Relaxed structures: GeSiC2

In GeSiC2, every Si atom was replaced by Sn or Pb. Each began in the structure of GeSiC2, and the atoms and the lattice relaxed within its symmetry.

GeSnC2 (R3m), relaxed in PBE (VASP):
{"group": "R3m", "cell": {"a": 3.424, "c": 17.539}, "sites": [["C", "3a", 0, 0, 0.5156], ["C", "3a", 0, 0, 0.6038], ["Ge", "3a", 0, 0, 0.1419], ["Sn", "3a", 0, 0, 0.9887]]}

GePbC2 (R3m), unstable to distortion according to a learned potential, relaxed in PBE (VASP):
{"group": "R3m", "cell": {"a": 3.35, "c": 22.464}, "sites": [["C", "3a", 0, 0, 0.5247], ["C", "3a", 0, 0, 0.5836], ["Ge", "3a", 0, 0, 0.1468], ["Pb", "3a", 0, 0, 0.9948]]}
